Relaxed structures: PbCdS2

Hydrostatic pressure was applied to PbCdS2. The atoms and the lattice relaxed at each pressure.

PbCdS2 (P3m1), at 0.5 GPa, relaxed in PBE (ABINIT):
{"group": "P3m1", "cell": {"a": 4.238, "c": 7.795}, "sites": [["Cd", "1a", 0, 0, 0.0027], ["Pb", "1b", "1/3", "2/3", 0.5077], ["S", "1a", 0, 0, 0.3387], ["S", "1b", "1/3", "2/3", 0.9049]]}

PbCdS2 (P3m1), at 1 GPa, relaxed in PBE (ABINIT):
{"group": "P3m1", "cell": {"a": 4.219, "c": 7.773}, "sites": [["Cd", "1a", 0, 0, 0.0028], ["Pb", "1b", "1/3", "2/3", 0.5086], ["S", "1a", 0, 0, 0.3382], ["S", "1b", "1/3", "2/3", 0.9043]]}

PbCdS2 (P3m1), at 2 GPa, relaxed in PBE (ABINIT):
{"group": "P3m1", "cell": {"a": 4.18, "c": 7.739}, "sites": [["Cd", "1a", 0, 0, 0.0033], ["Pb", "1b", "1/3", "2/3", 0.5102], ["S", "1a", 0, 0, 0.3373], ["S", "1b", "1/3", "2/3", 0.9031]]}
